Crystal record: SnGe2SiTe5S3 (P1)

This crystal was built from SnGe2SiSe8 (P-4; itself made from GeSe2 by substitution) by replacing Se by Te, then replacing 37.5% of the Te by S in an ordered pattern.

Method
The geometry is from PBEsol (GPAW, 550 eV cutoff). Single-point runs followed with the hybrid HSE06 (VASP).

Computing times, on virtual CPUs of a shared Intel Xeon server
Method | k-points | One run
PBEsol (GPAW) | 4×4×2 | 3.4 min on 2 CPUs
r2SCAN (VASP) | 4×4×2 | not given
SCAN+rVV10 (VASP) | 4×4×2 | not given
HSE06 (VASP) | 2×2×1 | not given
One run is the wall time to compute the 12-atom cell from scratch, at fixed geometry with those k-points, plus any analysis of its bands, orbitals and charges, which differs between methods.

Spin-orbit coupling is left out of the properties listed below, though the crystal holds Te. The formation energy's elemental references include the S8 molecule.

Structure
The crystal is triclinic (P1). Its primitive cell in fractional coordinates:
a, b, c = 5.66, 6.07, 10.443 Å; α, β, γ = 89.69°, 92.2°, 90.9°
Si 0.9944 0.9893 0.5104
Ge 0.5073 0.9806 0.7317
Ge 0.9757 0.4902 0.2638
S 0.7525 0.2536 0.1447
S 0.7615 0.1961 0.6127
S 0.2389 0.7749 0.6087
Te 0.7026 0.7382 0.3922
Te 0.8238 0.8082 0.8957
Te 0.2272 0.274 0.8244
Te 0.2682 0.2423 0.3922
Te 0.2213 0.7626 0.1258
Sn 0.5264 0.4899 0.9978

Stability
At 0 K, the machine-learned potential MACE-MPA-0+D3(BJ) finds no imaginary vibration in a supercell of 48 atoms. Its PBEsol energy of mixing from SnGe2SiTe8 and SnGe2SiS8 in the P-4 structure is +4 meV/atom.

Properties
Method | Band gap (eV) | Formation energy (eV/atom) | Volume per atom (Å³)
PBEsol | 0.53 | −0.147 | 29.88
HSE06 | 1.18 | n/a | n/a

In PBEsol the gap is indirect; the valence edge is mainly Te p. r2SCAN in the program VASP disagrees on the volume per atom, giving 32.36 Å³. The hybrid MN12-SX in the program VASP has no result, as it failed a test of convergence.